Relaxed structures: HfSiO4

In HfSiO4 at 15 GPa, every Si atom was replaced by Ti or Sn. Each began in the structure of HfSiO4, and the atoms and the lattice relaxed at 15 GPa within its symmetry.

HfSiO4 (I41md), at 15 GPa, relaxed in BLYP (VASP):
{"group": "I4_1md", "cell": {"a": 6.341, "c": 5.98}, "sites": [["Hf", "4a", 0, 0, 0.9977], ["O", "8b", 0, 0.188, 0.2848], ["O", "8b", 0, 0.1932, 0.7197], ["Si", "4a", 0, 0, 0.4933]]}

HfSiO4 (I41md), at 15 GPa, relaxed in revTPSS (VASP):
{"group": "I4_1md", "cell": {"a": 6.249, "c": 5.934}, "sites": [["Hf", "4a", 0, 0, 0.9972], ["O", "8b", 0, 0.1883, 0.2851], ["O", "8b", 0, 0.195, 0.7192], ["Si", "4a", 0, 0, 0.4941]]}

HfSiO4 (I41md), at 15 GPa, relaxed in PBE (SIESTA):
{"group": "I4_1md", "cell": {"a": 6.293, "c": 5.972}, "sites": [["Hf", "4a", 0, 0, 0.9977], ["O", "8b", 0, 0.1884, 0.2846], ["O", "8b", 0, 0.1941, 0.7197], ["Si", "4a", 0, 0, 0.4936]]}

HfTiO4 (I41md), at 15 GPa, relaxed in r2SCAN (VASP):
{"group": "I4_1md", "cell": {"a": 6.515, "c": 6.097}, "sites": [["Hf", "4a", 0, 0, 0.9992], ["O", "8b", 0, 0.1929, 0.2626], ["O", "8b", 0, 0.1986, 0.7382], ["Ti", "4a", 0, 0, 0.4992]]}

HfTiO4 (I41md), at 15 GPa, relaxed in LDA (GPAW):
{"group": "I4_1md", "cell": {"a": 6.467, "c": 6.043}, "sites": [["Hf", "4a", 0, 0, 0.9985], ["O", "8b", 0, 0.1926, 0.2639], ["O", "8b", 0, 0.1994, 0.7369], ["Ti", "4a", 0, 0, 0.4998]]}

HfTiO4 (I41md), at 15 GPa, relaxed in BLYP (VASP):
{"group": "I4_1md", "cell": {"a": 6.616, "c": 6.162}, "sites": [["Hf", "4a", 0, 0, 0.9993], ["O", "8b", 0, 0.1931, 0.2627], ["O", "8b", 0, 0.1983, 0.738], ["Ti", "4a", 0, 0, 0.4994]]}

HfTiO4 (I41md), at 15 GPa, relaxed in revTPSS (VASP):
{"group": "I4_1md", "cell": {"a": 6.539, "c": 6.115}, "sites": [["Hf", "4a", 0, 0, 0.9991], ["O", "8b", 0, 0.1932, 0.2623], ["O", "8b", 0, 0.1988, 0.7383], ["Ti", "4a", 0, 0, 0.4997]]}

HfTiO4 (I41md), at 15 GPa, relaxed in PBE (SIESTA):
{"group": "I4_1md", "cell": {"a": 6.558, "c": 6.14}, "sites": [["Hf", "4a", 0, 0, 0.9989], ["O", "8b", 0, 0.1926, 0.2639], ["O", "8b", 0, 0.1983, 0.7368], ["Ti", "4a", 0, 0, 0.4997]]}

HfSnO4 (I41md), at 15 GPa, relaxed in r2SCAN (VASP):
{"group": "I4_1md", "cell": {"a": 6.618, "c": 6.348}, "sites": [["Hf", "4a", 0, 0, 0.0016], ["O", "8b", 0, 0.1955, 0.2512], ["O", "8b", 0, 0.1959, 0.7487], ["Sn", "4a", 0, 0, 0.4987]]}

HfSnO4 (I41md), at 15 GPa, relaxed in LDA (GPAW):
{"group": "I4_1md", "cell": {"a": 6.561, "c": 6.308}, "sites": [["Hf", "4a", 0, 0, 0.0014], ["O", "8b", 0, 0.1947, 0.2524], ["O", "8b", 0, 0.1962, 0.7476], ["Sn", "4a", 0, 0, 0.4988]]}

HfSnO4 (I41md), at 15 GPa, relaxed in BLYP (VASP):
{"group": "I4_1md", "cell": {"a": 6.73, "c": 6.446}, "sites": [["Hf", "4a", 0, 0, 0.0021], ["O", "8b", 0, 0.1953, 0.7499], ["O", "8b", 0, 0.1958, 0.2499], ["Sn", "4a", 0, 0, 0.4982]]}

HfSnO4 (I41md), at 15 GPa, relaxed in revTPSS (VASP):
{"group": "I4_1md", "cell": {"a": 6.647, "c": 6.392}, "sites": [["Hf", "4a", 0, 0, 0.002], ["O", "8b", 0, 0.1952, 0.7498], ["O", "8b", 0, 0.1958, 0.25], ["Sn", "4a", 0, 0, 0.4984]]}

HfSnO4 (I41md), at 15 GPa, relaxed in PBE (SIESTA):
{"group": "I4_1md", "cell": {"a": 6.682, "c": 6.487}, "sites": [["Hf", "4a", 0, 0, 0.0027], ["O", "8b", 0, 0.1938, 0.7509], ["O", "8b", 0, 0.1954, 0.2488], ["Sn", "4a", 0, 0, 0.4979]]}
